Relaxed structures: Ti4NbN5

In Ti4NbN5, one N atom in 15 (next to 2 Nb and 4 Ti) was replaced by C, O or S. All runs used one cell of 30 atoms, in which the atoms and the lattice relaxed.

Ti4NbN5 (C2/m), relaxed in PBEsol (Quantum ESPRESSO):
{"group": "C2/m", "cell": {"a": 9.968, "b": 2.996, "c": 7.352, "beta": 119.59}, "sites": [["N", "2c", 0, 0, 0.5], ["N", "4i", 0.1041, 0.5, 0.8948], ["N", "4i", 0.2033, 0, 0.3058], ["Nb", "2a", 0, 0, 0], ["Ti", "4i", 0.1004, 0.5, 0.401], ["Ti", "4i", 0.2011, 0, 0.7987]]}

C substituting for N (next to 2 Nb and 4 Ti) in Ti4NbN5 (C2/m), 1 in 15, relaxed in PBEsol (Quantum ESPRESSO):
30
Lattice="4.9916 -4.5024 -0.0033 4.9916 4.5024 -0.0033 -3.6345 0 6.3996" pbc="T T T"
Nb 4.974 -1.496 0.005
Nb 0.007 0 0.002
Nb 4.974 1.496 0.005
N 3.568 -3.011 0.672
C 3.585 0 0.664
N 3.568 3.011 0.672
Ti 2.278 -1.482 1.277
Ti 7.239 0 1.28
Ti 2.278 1.482 1.277
N 5.909 -1.503 1.952
N 0.913 0 1.96
N 5.909 1.503 1.952
Ti 4.53 -2.995 2.567
Ti 4.519 0 2.561
Ti 4.53 2.995 2.567
N 3.169 -1.507 3.206
N 8.168 0 3.184
N 3.169 1.507 3.206
Ti 1.811 -3.018 3.828
Ti 1.817 0 3.826
Ti 1.811 3.018 3.828
N 0.444 -1.5 4.438
N 5.428 0 4.442
N 0.444 1.5 4.438
Ti 4.105 -1.501 5.103
Ti -0.9 0 5.124
Ti 4.105 1.501 5.103
N 2.78 -2.996 5.718
N 2.771 0 5.723
N 2.78 2.996 5.718

O substituting for N (next to 2 Nb and 4 Ti) in Ti4NbN5 (C2/m), 1 in 15, relaxed in PBEsol (Quantum ESPRESSO):
30
Lattice="4.9902 -4.492 -0.0063 4.9902 4.492 -0.0063 -3.6373 0 6.4115" pbc="T T T"
Nb 9.958 0 -0.01
N 3.565 -2.971 0.672
O 3.581 0 0.668
N 3.565 2.971 0.672
Ti 2.184 -1.562 1.318
Ti 7.241 0 1.281
Ti 2.184 1.562 1.318
N 0.931 0 1.945
N 5.891 -1.476 1.959
N 5.891 1.476 1.959
Ti 4.544 -2.993 2.551
Ti 4.572 0 2.65
Ti 4.544 2.993 2.551
N 3.177 -1.487 3.188
N 8.152 0 3.185
N 3.177 1.487 3.188
Ti 1.818 -2.956 3.837
Ti 1.8 0 3.844
Ti 1.818 2.956 3.837
N 5.443 0 4.449
N 0.423 -1.494 4.455
N 0.423 1.494 4.455
Ti -0.94 0 5.019
Ti 4.08 -1.502 5.126
Ti 4.08 1.502 5.126
N 2.793 -3.027 5.729
N 2.783 0 5.73
N 2.793 3.027 5.729
Nb 1.418 -1.548 6.374
Nb 1.418 1.548 6.374

S substituting for N (next to 2 Nb and 4 Ti) in Ti4NbN5 (C2/m), 1 in 15, relaxed in PBEsol (Quantum ESPRESSO):
30
Lattice="5.0465 -4.5459 -0.0121 5.0465 4.5459 -0.0121 -3.6858 0 6.4816" pbc="T T T"
Nb 0.004 0 0.005
N 3.607 -3.035 0.673
S 3.611 0 0.667
N 3.607 3.035 0.673
Ti 7.302 0 1.301
Ti 2.141 -1.654 1.353
Ti 2.141 1.654 1.353
N 5.923 -1.461 1.999
N 0.919 0 1.979
N 5.923 1.461 1.999
Ti 4.587 -3.006 2.554
Ti 4.587 3.006 2.554
Ti 4.658 0 2.778
N 3.191 -1.523 3.242
N 8.226 0 3.15
N 3.191 1.523 3.242
Ti 1.837 -2.995 3.881
Ti 1.818 0 3.867
Ti 1.837 2.995 3.881
N 0.443 -1.524 4.483
N 5.52 0 4.546
N 0.443 1.524 4.483
Ti -0.987 0 4.957
Ti 4.126 -1.527 5.19
Ti 4.126 1.527 5.19
N 2.858 -3.095 5.745
N 2.858 3.095 5.745
N 2.799 0 5.783
Nb 1.484 -1.642 6.412
Nb 1.484 1.642 6.412
